Tetragonal CaLa2PtO from first principles

CaLa2PtO was derived from CaLa2SnO (P4/mmm) by replacing Sn by Pt.

We optimised the atoms and lattice with plane-wave r2SCAN in our DFT code, keeping the symmetry. For comparison we relaxed it with PBEsol (our DFT code).

Computing times, on virtual CPUs of a shared AMD EPYC server
Method | k-points | One run
r2SCAN (our DFT code) | 8×8×8 | 42 s on 1 CPU
PBEsol (our DFT code) | 8×8×8 | 33 s on 1 CPU
r2SCAN+rVV10 (our DFT code) | 8×8×8 | 35 s on 1 CPU
HSE06 (our DFT code) | 7×7×7 | 40 s on 4 CPUs
HSEsol+SOC (our DFT code) | 7×7×7 | 2 min on 12 CPUs
One run is the wall time to compute the 5-atom cell from scratch, at fixed geometry with those k-points, plus any analysis of its bands, orbitals and charges, which differs between methods.

A machine-learned potential finds that this structure, once disturbed, distorts and gains at least 142 meV per atom. The plasma energy is the unscreened one, from the bands' slopes on the Fermi surface, which was sampled on a fine grid of its own, and not on the k-mesh. It is not the plasmon's energy, which is shifted by transitions between bands. Among metals that have been measured, Drude fits to optical data mostly come within 10% of such values for simple and noble metals. They are up to about 40% lower for transition metals and their compounds, and lower still for strongly correlated ones. The mean over directions is a root mean square. Spin-orbit coupling can matter with Pt: in tests on metals with 5d elements, it lowered the plasma energy by 5% typically and 17% at most. The product ρλ of resistivity and mean free path follows from the Fermi surface alone, which was sampled on a fine grid of its own, and not on the k-mesh. It assumes one mean free path λ for all electrons, and gives neither ρ nor λ by itself. The smaller it is, the less resistivity a thin film's or wire's surfaces add. As a guide to real films it is rough: among metals that have been measured, fits to resistivity against thickness match it for some, and are larger for most, at times tenfold. The mean over directions is a harmonic one. Spin-orbit coupling can matter with Pt: in tests on W and Pt, it raised ρλ by 10 to 25%.

The crystal is tetragonal, P4/mmm (No. 123), with a = 5.056 Å, c = 4.487 Å. Its sites are O 1b (0, 0, 1/2); Ca 1a (0, 0, 0); Pt 1c (1/2, 1/2, 0); La 2e (0, 1/2, 1/2).

Property | Method and value
Formation energy (eV/atom) | r2SCAN gives −1.595, PBEsol gives −1.465
Volume per atom (Å³) | r2SCAN gives 22.93, PBEsol gives 22.13
Drude plasma energy (mean over directions), in eV | r2SCAN gives 4.32, PBEsol gives 4.49
Resistivity times mean free path, ρλ (mean over directions), in 10⁻¹⁶ Ω m² | r2SCAN gives 13.9, PBEsol gives 12.1

It has no band gap in r2SCAN, and the states at the Fermi level are mainly La d. It has none in HSE06 or HSEsol+SOC either. PBEsol in the program GPAW has no result, as it didn't converge within the allowed steps.

At 0 K, PBEsol finds no imaginary vibration at the zone centre, though the machine-learned potential SevenNet-l3i5 finds it unstable, with imaginary vibration at the zone centre (down to 34i cm⁻¹).